Computed properties of Fe3Co2Ni (Cmmm)

The starting structure is that of CoFe (Pm-3m), with 1/3 of the Co replaced by Ni in one ordered arrangement.

PBEsol: plane-wave DFT (VASP), gave the structure
PET-OMat-S: machine-learned potential, relaxed for itself

Computing times, on virtual CPUs of a shared server
Method | k-points | One run
PBEsol (VASP) | 10×10×12 | 3.8 min on 4 CPUs
PET-OMat-S | n/a | under 1 s on 1 CPU
One run is the wall time to compute the 6-atom cell from scratch, at fixed geometry with those k-points, plus any analysis of its bands, orbitals and charges, which differs between methods.

The density of states is a broadened average over interpolated bands, and can be 20% or more from the value at the Fermi level itself. The spins were started parallel, and another order may lie lower.

The crystal is orthorhombic (Cmmm). Its primitive cell in extended XYZ format, in Å:
6
Lattice="1.8973 -5.6985 0 1.8973 5.6985 0 0 0 3.0349" pbc="T T T"
Fe 0 0 0
Fe 1.897 1.91 0
Fe 1.897 -1.91 0
Co 1.897 -3.827 1.517
Co 1.897 3.827 1.517
Ni 1.897 0 1.517

Property | PBEsol | PET-OMat-S
Formation energy (eV/atom) | 0.018 | −0.012
Spin moment per atom (μB) | 2.01 | n/a
Volume per atom (Å³) | 10.94 | 11.45
Bulk modulus (GPa) | n/a | 171
Density of states at E_F (states/eV per atom) | 0.94 | n/a

It has no band gap in PBEsol, and the states at the Fermi level are mainly Fe d and Co d.

At 0 K, PET-OMat-S finds no imaginary vibration in a supercell of 12 atoms.